Hexagonal V3Pd6Ni6Al from first principles

The starting structure is that of Ti3Ni12Al (P-6m2), with Ti replaced by V, and the Ni on one of its sites replaced by Pd.

VASP relaxed the atoms and the lattice in PBE, with PBE PAW potentials (Al, V_pv, Ni_pv, Pd), a 520 eV cutoff, Gaussian smearing of 0.1 eV and 6×6×3 k-points along the computed cell's own vectors. The spins are collinear and spin–orbit coupling is left out, so no moment has an orbital part. An atom's moment is the part within a sphere round it, so the atoms' moments needn't add up to the cell's. In a test, such moments on V to Ni lay typically 0.2 to 0.4 μB from measured ordered moments. In a test, a search of spin orders like the one below ended with antiparallel spins for three in four known antiferromagnets, and with parallel ones for seven in eight ferromagnets.

Computing times, on virtual CPUs of a shared server
Method | k-points | Work | Runs | Total CPU time
PBE (VASP) | 6×6×3 | 1 cell of 16 atoms, relaxed | 6 | 97 min
A total includes any relaxation, mostly from another method's geometry, and further runs for band edges, spin states, other properties or references, whose cells and meshes can differ.

The PBE formation energy is against the pure elements, each relaxed by the same method, and has no fitted corrections. In a test on known compounds, such values lay typically 0.05 eV per atom from measured enthalpies, and over 0.18 in one case of ten. It doesn't show whether the crystal is stable against other compounds.

The crystal is hexagonal, P-6m2 (No. 187), with a = 5.334 Å, c = 8.500 Å. These and the sites are of the conventional cell, and the computed one has 16 atoms.

Element | Site | Position | Spin moment in PBE (μB)
Al | 1f | 2/3, 1/3, 1/2 | 0.00
V | 1c | 1/3, 2/3, 0 | −0.71
V | 2g | 0, 0, 0.2494 | 0.69
Ni | 3k | 0.1603, 0.3206, 1/2 | −0.02
Ni | 3j | 0.3213, 0.1606, 0 | 0.02
Pd | 6n | 0.0015, 0.5008, 0.2493 | 0.00

Net spin moment of the 16-atom cell: PBE gives 0.71 μB
Formation energy: PBE gives −0.253 eV/atom
Volume: PBE gives 13.09 Å³ per atom

In PBE the state given has antiparallel spins that don't cancel, and no gap or one of under 0.1 eV. Its spins started with sizes of 2.5 μB on V. The crystal was first relaxed from a start with parallel spins, and two other patterns of signs were then tried at that geometry. The lower lay 1 meV per atom of V below the first state, so it was relaxed in its turn and is the one given. The first had parallel spins, with a net moment of 1.91 μB for this cell. So small a difference leaves the true order open. The relaxation kept the symmetry of the atoms and their starting spins. Any distortions of under 0.02 Å were then averaged out.